Relaxed structures: HfNb2TiO8

In HfNb2TiO8, every Nb atom was replaced by V, Zr or Ta. Each began in the structure of HfNb2TiO8, and the atoms and the lattice relaxed within its symmetry.

HfZr2TiO8 (Cmm2), relaxed in PBEsol (VASP):
{"group": "Cmm2", "cell": {"a": 6.75, "b": 6.757, "c": 6.326}, "sites": [["Hf", "2b", 0, 0.5, 0.5049], ["O", "4d", 0.1935, 0.5, 0.2525], ["O", "4d", 0.2045, 0.5, 0.7477], ["O", "4e", 0, 0.1898, 0.9863], ["O", "4e", 0, 0.1917, 0.5135], ["Ti", "2a", 0, 0, 0.7494], ["Zr", "2a", 0, 0, 0.2509], ["Zr", "2b", 0, 0.5, 0.9949]]}

HfV2TiO8 (Cmm2), held on the lattice of HfNb2TiO8, spin-polarized, relaxed in PBEsol (VASP):
{"group": "Cmm2", "cell": {"a": 6.731, "b": 6.736, "c": 6.126}, "sites": [["Hf", "2b", 0, 0.5, 0.5096], ["O", "4d", 0.1973, 0.5, 0.7605], ["O", "4d", 0.1996, 0.5, 0.2253], ["O", "4e", 0, 0.1881, 0.4834], ["O", "4e", 0, 0.1958, 0.9973], ["Ti", "2a", 0, 0, 0.7827], ["V", "2a", 0, 0, 0.2616], ["V", "2b", 0, 0.5, 0.013]]}
